Relaxed structures: RuPt14Pd

One point defect at a time was put into RuPt14Pd: Ru-on-Pt antisite (site 1 of 5); Ru-on-Pt antisite (site 2 of 5); Pt vacancy (site 5 of 5). The perfect cell has 32 atoms. Its lattice was held, and the atoms relaxed.

A neutral Ru-on-Pt antisite (site 1 of 5) in RuPt14Pd (P4/mmm), 32-atom cell, relaxed in r2SCAN:
{"group": "I4/mmm", "cell": {"a": 7.844, "c": 15.749}, "sites": [["Pd", "4d", 0, 0.5, 0.25], ["Pt", "2b", 0, 0, 0.5], ["Pt", "4c", 0, 0.5, 0], ["Pt", "8f", 0.25, 0.25, 0.25], ["Pt", "8h", 0.2465, 0.2465, 0], ["Pt", "16n", 0, 0.2454, 0.126], ["Pt", "16n", 0, 0.2478, 0.3737], ["Ru", "2a", 0, 0, 0], ["Ru", "4e", 0, 0, 0.2512]]}

A neutral Ru-on-Pt antisite (site 1 of 5) in RuPt14Pd (P4/mmm), 32-atom cell, relaxed in PBEsol:
{"group": "I4/mmm", "cell": {"a": 7.804, "c": 15.64}, "sites": [["Pd", "4d", 0, 0.5, 0.25], ["Pt", "2b", 0, 0, 0.5], ["Pt", "4c", 0, 0.5, 0], ["Pt", "8f", 0.25, 0.25, 0.25], ["Pt", "8h", 0.2468, 0.2468, 0], ["Pt", "16n", 0, 0.2456, 0.1259], ["Pt", "16n", 0, 0.248, 0.3737], ["Ru", "2a", 0, 0, 0], ["Ru", "4e", 0, 0, 0.251]]}

A neutral Ru-on-Pt antisite (site 2 of 5) in RuPt14Pd (P4/mmm), 32-atom cell, relaxed in r2SCAN:
{"group": "I4/mmm", "cell": {"a": 7.844, "c": 15.749}, "sites": [["Pd", "4e", 0, 0, 0.248], ["Pt", "2a", 0, 0, 0], ["Pt", "4c", 0, 0.5, 0], ["Pt", "8f", 0.25, 0.25, 0.25], ["Pt", "8h", 0.2459, 0.2459, 0.5], ["Pt", "16n", 0, 0.249, 0.3737], ["Pt", "16n", 0, 0.2533, 0.1258], ["Ru", "2b", 0, 0, 0.5], ["Ru", "4d", 0, 0.5, 0.25]]}

A neutral Ru-on-Pt antisite (site 2 of 5) in RuPt14Pd (P4/mmm), 32-atom cell, relaxed in PBEsol:
{"group": "I4/mmm", "cell": {"a": 7.804, "c": 15.64}, "sites": [["Pd", "4e", 0, 0, 0.2486], ["Pt", "2a", 0, 0, 0], ["Pt", "4c", 0, 0.5, 0], ["Pt", "8f", 0.25, 0.25, 0.25], ["Pt", "8h", 0.2463, 0.2463, 0.5], ["Pt", "16n", 0, 0.2492, 0.3739], ["Pt", "16n", 0, 0.2529, 0.1259], ["Ru", "2b", 0, 0, 0.5], ["Ru", "4d", 0, 0.5, 0.25]]}

A neutral Pt vacancy (site 5 of 5) in RuPt14Pd (P4/mmm), 32-atom cell, relaxed in r2SCAN:
31
Lattice="-5.5465 5.5465 0 -5.5465 -5.5465 0 0 -5.5465 7.8744" pbc="T T T"
Pd -8.309 -2.762 0.039
Pt -5.516 -2.827 0.037
Pd -2.814 -2.814 0.034
Pt -8.374 0.031 0.037
Ru -5.571 -0.024 0.016
Pt -2.781 -0.002 0.043
Pt -5.549 2.766 0.043
Pt -6.816 -4.177 1.938
Pt -6.925 -1.378 1.937
Pt -4.184 -1.439 1.931
Pt -1.376 -1.376 1.933
Pt -9.724 -1.269 1.938
Pt -6.986 1.362 1.931
Pt -4.168 1.379 1.957
Pt -5.498 -5.498 3.89
Pt -2.802 -5.505 3.895
Pt -5.505 -2.802 3.895
Pt -2.795 -2.795 3.891
Pt -8.292 -2.745 3.945
Pt -5.564 -0.017 3.92
Pt -2.756 -0.002 3.902
Pt -5.548 2.791 3.902
Pt -6.926 -6.926 5.923
Pt -4.182 -6.915 5.939
Pt -9.728 -4.182 5.909
Pt -6.915 -4.182 5.939
Pt -1.385 -4.162 5.934
Pt -4.162 -1.385 5.934
Pt -4.168 -4.168 5.959
Pt -6.915 -1.368 5.967
Ru -11.085 -5.539 7.87

A neutral Pt vacancy (site 5 of 5) in RuPt14Pd (P4/mmm), 32-atom cell, relaxed in PBEsol:
31
Lattice="-5.5185 5.5185 0 -5.5185 -5.5185 0 0 -5.5185 7.8199" pbc="T T T"
Pd -8.269 -2.75 0.029
Pt -5.489 -2.807 0.036
Pd -2.797 -2.797 0.04
Pt -8.326 0.029 0.036
Ru -5.538 -0.02 0.013
Pt -2.766 -0.003 0.033
Pt -5.521 2.753 0.033
Pt -6.794 -4.156 1.926
Pt -6.891 -1.373 1.923
Pt -4.16 -1.422 1.924
Pt -1.369 -1.369 1.924
Pt -9.675 -1.275 1.926
Pt -6.941 1.358 1.924
Pt -4.145 1.374 1.942
Pt -5.475 -5.475 3.865
Pt -2.786 -5.482 3.87
Pt -5.482 -2.786 3.87
Pt -2.78 -2.78 3.867
Pt -8.254 -2.735 3.914
Pt -5.533 -0.015 3.896
Pt -2.744 -0.002 3.884
Pt -5.52 2.775 3.884
Pt -6.89 -6.89 5.885
Pt -4.157 -6.883 5.895
Pt -9.676 -4.157 5.875
Pt -6.883 -4.157 5.895
Pt -4.147 -4.147 5.906
Pt -1.377 -4.143 5.89
Pt -6.883 -1.364 5.92
Pt -4.143 -1.377 5.89
Ru -5.512 -11.03 7.818
